Computed properties of Pt2CoPdNi4Si4 (Amm2)

Pt2CoPdNi4Si4 was modelled from PtPdNi2Si2 (P4mm) by replacing 50% of the Pd by Co in an ordered pattern, then rearranging the Co and Pd atoms into a pattern of space group Amm2.

We optimised the atoms and lattice with plane-wave r2SCAN in our DFT code, keeping the symmetry. For comparison we relaxed it with the hybrid HSE06 (our DFT code), PBEsol (our DFT code) and the machine-learned potential PET-OMat-S.

Computing times, on virtual CPUs of a shared AMD EPYC server
Method | k-points | One run
r2SCAN (our DFT code) | 9×5×5 | 2.2 min on 1 CPU
r2SCAN (VASP) | 9×5×5 | not given
PBEsol (our DFT code) | 9×5×5 | 96 s on 1 CPU
r2SCAN (our DFT code, second run) | 9×5×5 | 1.8 min on 1 CPU
HSE06 (our DFT code) | 9×5×5 | 85 s on 8 CPUs
PET-OMat-S | n/a | under 1 s on 1 CPU
One run is the wall time to compute the 12-atom cell from scratch, at fixed geometry with those k-points, plus any analysis of its bands, orbitals and charges, which differs between methods.

The properties listed below are for a state with no moment on Co or Ni. HSE06 tends to make a metal's bands too wide and its moments too large, so a GGA is often nearer to measurement. The density of states is a broadened average over interpolated bands, and can be 20% or more from the value at the Fermi level itself.

Property | r2SCAN | HSE06 | PBEsol | PET-OMat-S
Formation energy (eV/atom) | −0.573 | −0.638 | −0.656 | −0.593
Volume per atom (Å³) | 12.21 | 12.08 | 12.11 | 12.49
Bulk modulus (GPa) | n/a | n/a | n/a | 201
Density of states within 0.4 eV of E_F (states/eV per atom) | 0.34 | 0.20 | 0.36 | n/a

It has no band gap in r2SCAN, and the states at the Fermi level are mainly Ni d and Co d. It has none in HSE06 either.

At 0 K, PET-OMat-S finds no imaginary vibration in a supercell of 24 atoms.

The crystal is orthorhombic (Amm2). Its primitive cell in extended XYZ format, in Å:
12
Lattice="-3.4876 0 0 0 -3.4956 6.0105 0 3.4956 6.0105" pbc="T T T"
Si 0 0 4.41
Si 0 0 10.481
Si -1.744 -1.841 7.43
Si -1.744 1.841 7.43
Ni -1.744 0 5.976
Ni -1.744 0 11.941
Ni 0 1.751 5.963
Ni 0 -1.751 5.963
Co 0 0 2.118
Pd 0 0 8.129
Pt -1.744 1.718 3.756
Pt -1.744 -1.718 3.756